HfMo3S5Te3 (P3m1)

This crystal was derived from ZrMo3S5Te3 (P3m1; itself made from MoS2 by substitution) by replacing Zr by Hf.

How was it computed?
Structure relaxed by r2SCAN+D3(BJ) in our DFT code. Relaxed separately: the hybrid HSE06+D3(BJ) (our DFT code).

Computing times, on virtual CPUs of a shared AMD EPYC server
Method | k-points | One run
r2SCAN+D3(BJ) (our DFT code) | 11×11×1 | 2 min on 1 CPU
r2SCAN (our DFT code) | 11×11×1 | 1.9 min on 1 CPU
rMGGAC (VASP) | 11×11×1 | not given
HSE06+D3(BJ) (our DFT code) | 10×10×1 | 1.7 min on 8 CPUs
One run is the wall time to compute the 12-atom cell from scratch, at fixed geometry with those k-points, plus any analysis of its bands, orbitals and charges, which differs between methods.

r2SCAN+D3(BJ) tends to overstate a metal's moments. The formation energy's elemental references include the S8 molecule. HSE06+D3(BJ) (our DFT code): In tests on layered crystals, this functional made a layer's own lattice about 1% too small, and put the layers about 3% too close. HSE06+D3(BJ) tends to make a metal's bands too wide and its moments too large, so a GGA is often nearer to measurement. The spins were started parallel, and another order may lie lower.

Where are the atoms?
data_HfMo3S5Te3
_symmetry_space_group_name_H-M 'P3m1'
_symmetry_Int_Tables_number 156
_cell_length_a 3.344
_cell_length_b 3.344
_cell_length_c 26.163
_cell_angle_alpha 90
_cell_angle_beta 90
_cell_angle_gamma 120
loop_
_atom_site_label
_atom_site_fract_x
_atom_site_fract_y
_atom_site_fract_z
S1 0.6667 0.3333 0.3073
S2 0.3333 0.6667 0.1931
S3 0.3333 0.6667 0.0783
S4 0.6667 0.3333 0.8087
S5 0.3333 0.6667 0.5578
Hf1 0.3333 0.6667 0.8672
Mo1 0.6667 0.3333 0.1357
Mo2 0.3333 0.6667 0.363
Mo3 0.6667 0.3333 0.6139
Te1 0.6667 0.3333 0.4356
Te2 0.3333 0.6667 0.6863
Te3 0.6667 0.3333 0.9532

What does the calculation predict?
Formation energy (eV/atom): r2SCAN+D3(BJ) gives −0.816, HSE06+D3(BJ) gives −0.833
Spin moment per atom (μB): r2SCAN+D3(BJ) gives 0.06, HSE06+D3(BJ) gives 0.07
Volume per atom (Å³): r2SCAN+D3(BJ) gives 21.11, HSE06+D3(BJ) gives 19.45
Bulk modulus (GPa): HSE06+D3(BJ) gives 67

It has no band gap in r2SCAN+D3(BJ), and the states at the Fermi level are mainly Te p and Hf d. It has none in HSE06+D3(BJ) either. rVV10 in our DFT code disagrees on the bulk modulus, giving 46 GPa.

What is known of its stability?
At 0 K, r2SCAN+D3(BJ) finds no imaginary vibration at the zone centre.